Orthorhombic Dy3NiGe2 from first principles

The starting structure is Materials Project mp-1213457.

VASP relaxed the atoms and the lattice in PBE, with PBE PAW potentials (Ni_pv, Ge_d, Dy_3), a 520 eV cutoff, Gaussian smearing of 0.1 eV and 2×6×3 k-points along the computed cell's own vectors. The spins are collinear and spin–orbit coupling is left out, so no moment has an orbital part. An atom's moment is the part within a sphere round it, so the atoms' moments needn't add up to the cell's. In a test, a search of spin orders like the one below ended with antiparallel spins for three in four known antiferromagnets, and with parallel ones for seven in eight ferromagnets.

Computing times, on virtual CPUs of a shared server
Method | k-points | Work | Runs | Total CPU time
PBE (VASP) | 2×6×3 | 1 cell of 24 atoms, relaxed | 6 | 10 h
A total includes any relaxation, mostly from another method's geometry, and further runs for band edges, spin states, other properties or references, whose cells and meshes can differ.

The 4f electrons of Dy are frozen in the core, as in Dy³⁺, so no computed moment includes theirs. By Hund's rules the free ion has 10 μB, from spin and orbit together, and a crystal's field can lower that. The PBE formation energy is against the pure elements, each relaxed by the same method, and has no fitted corrections. In a test on known compounds, such values lay typically 0.05 eV per atom from measured enthalpies, and over 0.18 in one case of ten. It doesn't show whether the crystal is stable against other compounds.

Net spin moment of the 24-atom cell, without the 4f electrons of Dy: PBE gives 0.00 μB
Formation energy: PBE gives −0.798 eV/atom
Volume: PBE gives 22.33 Å³ per atom

In PBE the state given has no atom with a moment of 0.1 μB or more, and no gap or one of under 0.1 eV. Its spins started with sizes of 1.5 μB on Ni. The crystal was first relaxed from a start with parallel spins, and two other patterns of signs were then tried at that geometry. The lower lay 1 meV per atom of Ni below the first state, so it was relaxed in its turn and is the one given. The first had no atom with a moment of 0.1 μB or more, with a net moment of 0.43 μB for this cell. So small a difference leaves the true order open. The relaxation kept the symmetry of the atoms and their starting spins. Any distortions of under 0.02 Å were then averaged out.

The crystal is orthorhombic (Pnma). Its 24-atom cell in fractional coordinates:
a, b, c = 11.385, 4.163, 11.307 Å; α, β, γ = 90°, 90°, 90°
Ni 0.1295 0.75 0.8684
Ni 0.8705 0.25 0.1316
Ni 0.3705 0.25 0.3684
Ni 0.6295 0.75 0.6316
Ge 0.4818 0.75 0.3126
Ge 0.5182 0.25 0.6874
Ge 0.0182 0.25 0.8126
Ge 0.9818 0.75 0.1874
Ge 0.3076 0.75 0.9975
Ge 0.6924 0.25 0.0025
Ge 0.1924 0.25 0.4975
Ge 0.8076 0.75 0.5025
Dy 0.057 0.75 0.6279
Dy 0.943 0.25 0.3721
Dy 0.443 0.25 0.1279
Dy 0.557 0.75 0.8721
Dy 0.2192 0.75 0.3035
Dy 0.7808 0.25 0.6965
Dy 0.2808 0.25 0.8035
Dy 0.7192 0.75 0.1965
Dy 0.3813 0.75 0.5579
Dy 0.6187 0.25 0.4421
Dy 0.1187 0.25 0.0579
Dy 0.8813 0.75 0.9421

Spin moments in μB, without the 4f electrons of Dy, in the same order of atoms:
PBE: 0.01 −0.01 0.01 −0.01 0.00 0.00 0.00 0.00 0.00 0.00 0.00 0.00 0.02 −0.02 0.02 −0.02 0.06 −0.06 0.06 −0.06 0.04 −0.04 0.04 −0.04